Crystal record: Hg3Zn2Te5 (R3m)

Hg3Zn2Te5 was derived from Hg3Zn2Se5 (R3m; itself made from HgSe by substitution) by replacing Se by Te.

How was it computed?
Structure relaxed by PBEsol in our DFT code. Also run on that structure: the hybrid HSE06 (our DFT code).

Computing times, on virtual CPUs of a shared AMD EPYC server
Method | k-points | One run
PBEsol (our DFT code) | 6×6×6 | 92 s on 1 CPU
r2SCAN (our DFT code) | 6×6×6 | 3.3 min on 2 CPUs
r2SCAN-L (VASP) | 6×6×6 | not given
HSE06 (our DFT code) | 4×4×4 | 71 s on 4 CPUs
HISS+SOC (our DFT code) | 4×4×4 | 4.8 min on 16 CPUs
One run is the wall time to compute the 10-atom cell from scratch, at fixed geometry with those k-points, plus any analysis of its bands, orbitals and charges, which differs between methods.

Spin-orbit coupling is left out of the properties listed below, though the crystal holds Hg and Te. For the thermal conductivity, force constants were fitted to randomly displaced supercells, with k-meshes of their own, for the phonons' Boltzmann equation with three-phonon, four-phonon and isotope scattering. The crystal is perfect, ordered and at its 0 K volume, and conduction and scattering by electrons are left out. With r2SCAN or PBEsol, half of about 90 measured crystals came within a fifth and nine in ten within a factor of 2, not counting the softest and most anharmonic, for which no value is given. Heat that tunnels between modes is added, by Wigner's formula. Where a gap was too narrow for Born charges, long-range dipole forces are left out, which in tests changed a value by up to about 10%. A random alloy can conduct several times less than an ordered one, and tens of times less if its masses differ widely. A learned potential lacks long-range dipole forces, and is typically 10 to 25% from DFT.

Where are the atoms?
The crystal is trigonal (R3m). Its primitive cell in POSCAR format:
Hg3Zn2Te5
1.0
-4.4772 0 0
2.2386 -3.8774 0
2.2386 1.2925 18.334
Zn Te Hg
2 5 3
Direct
0.9948 0.9974 0.9922
0.2041 0.602 0.8061
0.3 0.65 0.95
0.5093 0.2547 0.764
0.7024 0.8512 0.5536
0.8961 0.4481 0.3442
0.0902 0.0451 0.1353
0.4074 0.2037 0.6111
0.6009 0.8004 0.4013
0.7947 0.3974 0.1921

What does the calculation predict?
Property | PBEsol | HSE06
Band gap (eV) | 0.00 | 0.56
Formation energy (eV/atom) | −0.226 | n/a
Volume per atom (Å³) | 31.83 | n/a
Mean lattice thermal conductivity at 300 K (W/(m K)) | 1.44 | n/a

It has no band gap in PBEsol. With a new fit of force constants to other supercells, with denser k-meshes, and a denser mesh of phonons, PBEsol gives a mean lattice thermal conductivity at 300 K of 1.56 W/(m K). r2SCAN in our DFT code disagrees on the mean lattice thermal conductivity at 300 K, giving 1.00 W/(m K).

What is known of its stability?
At 0 K, PBEsol finds no imaginary vibration at the zone centre.